Relaxed structures: Hf18BiSi11

A second Bi atom was put on Si sites at different distances from the first, in Bi-doped Hf3Si2. All runs used one cell of 30 atoms, in which the atoms and the lattice relaxed.

Hf18BiSi11 (Amm2), relaxed in r2SCAN:
{"group": "Amm2", "cell": {"a": 11.071, "b": 9.97, "c": 9.999}, "sites": [["Bi", "2a", 0, 0, 0.8696], ["Hf", "2b", 0.5, 0, 0.3248], ["Hf", "2b", 0.5, 0, 0.6748], ["Hf", "4c", 0.1701, 0, 0.3292], ["Hf", "4c", 0.1762, 0, 0.6612], ["Hf", "4d", 0, 0.2422, 0.2463], ["Hf", "4e", 0.5, 0.1702, 0], ["Hf", "8f", 0.1724, 0.178, 0.0063], ["Hf", "8f", 0.3365, 0.2495, 0.75], ["Si", "2a", 0, 0, 0.1376], ["Si", "4c", 0.3324, 0, 0.8762], ["Si", "4c", 0.3342, 0, 0.1245], ["Si", "4d", 0, 0.1248, 0.4999], ["Si", "8f", 0.3384, 0.1243, 0.4983]]}

Hf18BiSi11 (Amm2), relaxed in PBEsol:
{"group": "Amm2", "cell": {"a": 10.94, "b": 9.926, "c": 9.956}, "sites": [["Bi", "2a", 0, 0, 0.8696], ["Hf", "2b", 0.5, 0, 0.3241], ["Hf", "2b", 0.5, 0, 0.6756], ["Hf", "4c", 0.1701, 0, 0.3291], ["Hf", "4c", 0.1761, 0, 0.6615], ["Hf", "4d", 0, 0.2422, 0.2464], ["Hf", "4e", 0.5, 0.1704, 0.9999], ["Hf", "8f", 0.1723, 0.1786, 0.0065], ["Hf", "8f", 0.3361, 0.2495, 0.7499], ["Si", "2a", 0, 0, 0.1373], ["Si", "4c", 0.3321, 0, 0.8761], ["Si", "4c", 0.3341, 0, 0.1245], ["Si", "4d", 0, 0.1248, 0.4999], ["Si", "8f", 0.3388, 0.1244, 0.4982]]}

Hf9BiSi5 (Cmmm), close pair, relaxed in r2SCAN:
{"group": "Cmmm", "cell": {"a": 10.081, "b": 10.11, "c": 11.107}, "sites": [["Bi", "4i", 0, 0.1415, 0], ["Hf", "4e", 0.25, 0.25, 0], ["Hf", "4h", 0.167, 0, 0.5], ["Hf", "4j", 0, 0.3232, 0.5], ["Hf", "8m", 0.25, 0.25, 0.3388], ["Hf", "8n", 0, 0.341, 0.1807], ["Hf", "8o", 0.1824, 0, 0.1772], ["Si", "4g", 0.1258, 0.5, 0], ["Si", "8n", 0, 0.1247, 0.3332], ["Si", "8o", 0.1254, 0.5, 0.3433]]}

Hf9BiSi5 (Cmmm), close pair, relaxed in PBEsol:
{"group": "Cmmm", "cell": {"a": 10.036, "b": 10.061, "c": 10.983}, "sites": [["Bi", "4i", 0, 0.1412, 0], ["Hf", "4e", 0.25, 0.25, 0], ["Hf", "4h", 0.167, 0, 0.5], ["Hf", "4j", 0, 0.3222, 0.5], ["Hf", "8m", 0.25, 0.25, 0.3383], ["Hf", "8n", 0, 0.3409, 0.1807], ["Hf", "8o", 0.183, 0, 0.1769], ["Si", "4g", 0.1256, 0.5, 0], ["Si", "8n", 0, 0.1247, 0.3328], ["Si", "8o", 0.1254, 0.5, 0.3441]]}

Hf9BiSi5 (Amm2), middle pair, relaxed in r2SCAN:
{"group": "Amm2", "cell": {"a": 11.119, "b": 10.028, "c": 10.145}, "sites": [["Bi", "4c", 0.337, 0, 0.8693], ["Hf", "2b", 0.5, 0, 0.3302], ["Hf", "2b", 0.5, 0, 0.6451], ["Hf", "4c", 0.1583, 0, 0.6629], ["Hf", "4c", 0.1626, 0, 0.3284], ["Hf", "4d", 0, 0.2488, 0.75], ["Hf", "4e", 0.5, 0.1831, 0.0167], ["Hf", "8f", 0.1607, 0.1739, 0.0062], ["Hf", "8f", 0.3278, 0.243, 0.2457], ["Si", "2a", 0, 0, 0.126], ["Si", "2a", 0, 0, 0.8756], ["Si", "4c", 0.3311, 0, 0.1384], ["Si", "4d", 0, 0.1252, 0.4971], ["Si", "8f", 0.3279, 0.1259, 0.4975]]}

Hf9BiSi5 (Amm2), middle pair, relaxed in PBEsol:
{"group": "Amm2", "cell": {"a": 11.002, "b": 9.982, "c": 10.092}, "sites": [["Bi", "4c", 0.3374, 0, 0.8694], ["Hf", "2b", 0.5, 0, 0.33], ["Hf", "2b", 0.5, 0, 0.6451], ["Hf", "4c", 0.1581, 0, 0.6636], ["Hf", "4c", 0.1627, 0, 0.3279], ["Hf", "4d", 0, 0.2489, 0.75], ["Hf", "4e", 0.5, 0.1837, 0.0169], ["Hf", "8f", 0.1609, 0.1743, 0.0063], ["Hf", "8f", 0.3282, 0.2429, 0.2457], ["Si", "2a", 0, 0, 0.1261], ["Si", "2a", 0, 0, 0.8757], ["Si", "4c", 0.331, 0, 0.1378], ["Si", "4d", 0, 0.1252, 0.4969], ["Si", "8f", 0.3275, 0.1257, 0.4975]]}

Hf9BiSi5 (C2/m), far pair, relaxed in r2SCAN:
{"group": "C2/m", "cell": {"a": 10.111, "b": 10.049, "c": 11.128, "beta": 90.1}, "sites": [["Bi", "4i", 0.1308, 0, 0.1659], ["Hf", "4f", 0.25, 0.25, 0.5], ["Hf", "4g", 0, 0.1859, 0], ["Hf", "4i", 0.1588, 0.5, 0.0068], ["Hf", "4i", 0.1637, 0.5, 0.6576], ["Hf", "4i", 0.1715, 0.5, 0.337], ["Hf", "8j", 0.0065, 0.1744, 0.661], ["Hf", "8j", 0.2469, 0.2418, 0.8301], ["Si", "4h", 0, 0.3749, 0.5], ["Si", "4i", 0.1249, 0, 0.498], ["Si", "4i", 0.1381, 0, 0.8332], ["Si", "8j", 0.0017, 0.3748, 0.828]]}

Hf9BiSi5 (C2/m), far pair, relaxed in PBEsol:
{"group": "C2/m", "cell": {"a": 10.059, "b": 10.002, "c": 11.012, "beta": 90.08}, "sites": [["Bi", "4i", 0.1308, 0, 0.166], ["Hf", "4f", 0.25, 0.25, 0.5], ["Hf", "4g", 0, 0.1861, 0], ["Hf", "4i", 0.1588, 0.5, 0.0066], ["Hf", "4i", 0.164, 0.5, 0.6577], ["Hf", "4i", 0.1721, 0.5, 0.3369], ["Hf", "8j", 0.0067, 0.1748, 0.6612], ["Hf", "8j", 0.247, 0.2418, 0.8305], ["Si", "4h", 0, 0.3749, 0.5], ["Si", "4i", 0.125, 0, 0.4978], ["Si", "4i", 0.1377, 0, 0.8337], ["Si", "8j", 0.0018, 0.3749, 0.8276]]}
